Computed properties of Co3Al2Ge (Cmmm)

This crystal was built from Co3Ga2Ge (Cmmm) by replacing Ga by Al.

The geometry is from r2SCAN (our DFT code, 500 eV cutoff) under symmetry constraints. Values from the hybrid HSE06 (our DFT code) and PBEsol (our DFT code) follow a separate relaxation.

Computing times, on virtual CPUs of a shared AMD EPYC server
Method | k-points | One run
r2SCAN (our DFT code) | 11×11×14 | 2.8 min on 1 CPU
PBEsol (our DFT code) | 11×11×14 | 96 s on 1 CPU
r2SCAN+rVV10 (our DFT code) | 11×11×14 | 57 s on 2 CPUs
HSE06 (our DFT code) | 9×9×11 | 44 s on 12 CPUs
PBEsol+DMFT (w2dynamics) | 12×10×10 | not given
One run is the wall time to compute the 6-atom cell from scratch, at fixed geometry with those k-points, plus any analysis of its bands, orbitals and charges, which differs between methods. DMFT's k-points and times are for primitive cells, which can have fewer atoms, and one run covers its bands and all the iterations of its loop.

r2SCAN tends to overstate a metal's moments. HSE06 tends to make a metal's bands too wide and its moments too large, so a GGA is often nearer to measurement. The density of states is a broadened average over interpolated bands, and can be 20% or more from the value at the Fermi level itself. Bulk Co3Al2Ge was computed with parallel spins. At its relaxed geometry under PBEsol, the lower of two antiparallel starts ends about 20 meV per magnetic atom higher, and no other order was tried. That test may not hold for r2SCAN, which finds much larger moments.

The crystal is orthorhombic (Cmmm). Its primitive cell in JSON:
{"lattice_angstrom": [[2.0054, 0.0, 6.0143], [2.0054, 0.0, -6.0143], [0.0, 2.8583, 0.0]], "species": ["Co", "Co", "Co", "Al", "Al", "Ge"], "fractional": [[0.0, 0.0, 0.0], [0.6622, 0.3378, 0.0], [0.3378, 0.6622, 0.0], [0.8296, 0.1704, 0.5], [0.1704, 0.8296, 0.5], [0.5, 0.5, 0.5]]}

Property | r2SCAN | HSE06 | PBEsol
Formation energy (eV/atom) | −0.375 | −0.360 | −0.479
Spin moment per atom (μB) | 0.28 | 0.36 | 0.22
Volume per atom (Å³) | 11.49 | 11.54 | 11.39
Bulk modulus (GPa) | n/a | n/a | 196
Density of states at E_F (states/eV per atom) | 0.31 | 0.25 | 0.45

It has no band gap in r2SCAN, and the states at the Fermi level are mainly Co d. It has none in HSE06 either. VdW-DF2 in the program VASP disagrees on the volume per atom, giving 12.47 Å³. Dynamical mean-field theory (PBEsol+DMFT in w2dynamics; U = 7.3 eV and J = 0.88 eV on Co d) describes the paramagnet at 600 K. Such results depend on U and J. The paramagnet is a Fermi liquid. It has a mass enhancement of 1.6 and no large unscreened d moment.

At 0 K, r2SCAN finds no imaginary vibration at the zone centre.